Tetragonal Mg2ZrNi4Ge from first principles

This crystal was derived from Mg2ZrRh4Ge (P4/mmm) by replacing Rh by Ni.

We optimised the atoms and lattice with plane-wave r2SCAN, keeping the symmetry. For comparison we relaxed it with the hybrid HSE06, PBEsol and the machine-learned potential MACE-MPA-0.

Computing times, on virtual CPUs of a shared AMD EPYC server
Method | k-points | One run
r2SCAN | 9×9×6 | 47 s on 1 CPU
PBEsol | 9×9×6 | 36 s on 1 CPU
r2SCAN (second run) | 9×9×6 | 36 s on 1 CPU
HSE06 | 7×7×5 | 47 s on 4 CPUs
MACE-MPA-0 | n/a | under 1 s on 1 CPU
PBEsol+DMFT (w2dynamics) | 10×10×8 | not given
One run is the wall time to compute the 8-atom cell from scratch, at fixed geometry with those k-points, plus any analysis of its bands, orbitals and charges, which differs between methods. DMFT's k-points and times are for primitive cells, which can have fewer atoms, and one run covers its bands and all the iterations of its loop.

The properties listed below are for a state with no moment on Ni. HSE06 tends to make a metal's bands too wide and its moments too large, so a GGA is often nearer to measurement. The density of states is a broadened average over interpolated bands, and can be 20% or more from the value at the Fermi level itself.

The crystal is tetragonal (P4/mmm). Its primitive cell in POSCAR format:
Mg2ZrNi4Ge
1.0
4.2498 0 0
0 4.2498 0
0 0 6.1478
Mg Ge Zr Ni
2 1 1 4
Direct
0 0 0
0.5 0.5 0.5
0.5 0.5 0
0 0 0.5
0 0.5 0.2296
0 0.5 0.7704
0.5 0 0.2296
0.5 0 0.7704

Property | r2SCAN | HSE06 | PBEsol | MACE-MPA-0
Formation energy (eV/atom) | −0.211 | −0.260 | −0.260 | −0.276
Volume per atom (Å³) | 13.88 | 13.86 | 13.72 | 14.25
Bulk modulus (GPa) | n/a | 129 | 132 | 109
Density of states at E_F (states/eV per atom) | 0.57 | 0.34 | 0.61 | n/a
Shear modulus (GPa) | n/a | n/a | 38 | 38
Debye temperature from elasticity (K) | n/a | n/a | 333 | 332
Highest phonon at Γ (cm⁻¹) | n/a | 357 | 343 | 307

It has no band gap in r2SCAN. It has none in HSE06 either. Dynamical mean-field theory (PBEsol+DMFT in w2dynamics; U = 8.5 eV and J = 0.93 eV on Ni d) describes the paramagnet at 600 K. Such results depend on U and J. The paramagnet is a Fermi liquid. It has a mass enhancement of 1.2 and no large unscreened d moment.

At 0 K, PBEsol finds no imaginary vibration at the zone centre.